Relaxed structures: MnVAs2Br2

Shear strain was applied to MnVAs2Br2 between [010] and [001]. The strain is the decrease of the right angle between them, in hundredths of a radian. Indices refer to the conventional cell of the ordered crystal (Pm). Only the atoms relaxed in the strained cells.

MnVAs2Br2 (Pm), +1.5% shear strain between [010] and [001], spin-polarized, relaxed in PBEsol (VASP):
6
Lattice="0.0457 6.0788 0.0007 3.4493 0.0258 0 0.0003 0.0398 -5.7608" pbc="T T T"
Br 3.472 3.986 -4.478
Br 1.728 0.941 -4.178
V 1.748 3.159 -2.764
As 0.024 2.077 -1.443
As 1.769 5.106 -1.397
Mn 3.447 0.119 -0.14

MnVAs2Br2 (Pm), +3% shear strain between [010] and [001], spin-polarized, relaxed in PBEsol (VASP):
6
Lattice="0.0913 6.0788 0.0007 3.4493 0.0517 0 0.0006 0.0398 -5.7608" pbc="T T T"
Br 3.494 4.01 -4.479
Br 1.732 0.954 -4.177
V 1.771 3.172 -2.764
As 0.048 2.077 -1.442
As 1.813 5.119 -1.398
Mn 3.445 0.145 -0.14

MnVAs2Br2 (Pm), +4.5% shear strain between [010] and [001], spin-polarized, relaxed in PBEsol (VASP):
6
Lattice="0.137 6.0788 0.0007 3.4493 0.0775 0 0.0009 0.0398 -5.7608" pbc="T T T"
Br 3.516 4.035 -4.48
Br 1.737 0.966 -4.175
V 1.794 3.185 -2.764
As 0.071 2.078 -1.441
As 1.857 5.133 -1.399
Mn 3.443 0.171 -0.141
